Tetragonal CaIrNiSi2 from first principles

This crystal was built from CaIrCoSi2 (I-4m2) by replacing Co by Ni.

Method
We optimised the atoms and lattice with plane-wave r2SCAN in our DFT code, keeping the symmetry. We then ran RPA@r2SCAN (VASP) on the result. For comparison we relaxed it with the hybrid HSE06 (our DFT code) and PBEsol (our DFT code).

Computing times, on virtual CPUs of a shared AMD EPYC server
Method | k-points | One run
r2SCAN (our DFT code) | 10×10×10 | 60 s on 1 CPU
PBEsol (our DFT code) | 10×10×10 | 42 s on 1 CPU
r2SCAN (our DFT code, second run) | 10×10×10 | 35 s on 1 CPU
HSE06 (our DFT code) | 8×8×8 | 54 s on 4 CPUs
RPA@r2SCAN (VASP) | n/a | not given
PBEsol+DMFT (w2dynamics) | 12×12×12 | not given
One run is the wall time to compute the 5-atom cell from scratch, at fixed geometry with those k-points, plus any analysis of its bands, orbitals and charges, which differs between methods. The RPA's time for a cell covers about twenty starts of its program, on the primitive cell and several k-meshes, which count as one run. DMFT's k-points and times are for primitive cells, which can have fewer atoms, and one run covers its bands and all the iterations of its loop.

The properties listed below are for a state with no moment on Ni. The RPA's numerical error is about 5 meV per atom in a crystal with a clear gap and 15 in one without, or at times three times that, so it doesn't resolve smaller differences. Its formation energies count from magnetic elements whose own energies can be 0.1 to 0.2 eV per atom off. HSE06 tends to make a metal's bands too wide and its moments too large, so a GGA is often nearer to measurement. The density of states is a broadened average over interpolated bands, and can be 20% or more from the value at the Fermi level itself.

Structure
The crystal is tetragonal (I-4m2). Its primitive cell in extended XYZ format, in Å:
5
Lattice="0 -3.9808 0 -3.9808 0 0 1.9904 -1.9904 -5.0227" pbc="T T T"
Si -1.99 -1.99 -1.255
Si 0 -3.981 -3.767
Ca 0 0 0
Ni 0 -1.99 -2.511
Ir -1.99 -3.981 -2.511

Stability
At 0 K, r2SCAN finds no imaginary vibration at the zone centre.

Properties
Property | r2SCAN | HSE06 | PBEsol | RPA@r2SCAN
Formation energy (eV/atom) | −0.814 | −0.805 | −0.802 | −0.694
Volume per atom (Å³) | 15.92 | 15.75 | 15.67 | n/a
Bulk modulus (GPa) | n/a | 131 | 129 | n/a
Density of states at E_F (states/eV per atom) | 0.53 | 0.37 | 0.54 | n/a
Shear modulus (GPa) | n/a | 79 | 67 | n/a
Debye temperature from elasticity (K) | n/a | 432 | 400 | n/a
Highest phonon at Γ (cm⁻¹) | 394 | 407 | 409 | n/a

It has no band gap in r2SCAN. It has none in HSE06 either. Local-orbital vdW-DF2 in the program SIESTA disagrees on the volume per atom, giving 17.41 Å³. Dynamical mean-field theory (PBEsol+DMFT in w2dynamics; U = 8.5 eV and J = 0.93 eV on Ni d) describes the paramagnet at 600 K. Such results depend on U and J. The paramagnet is a Fermi liquid. It has a mass enhancement of 1.1 and no large unscreened d moment.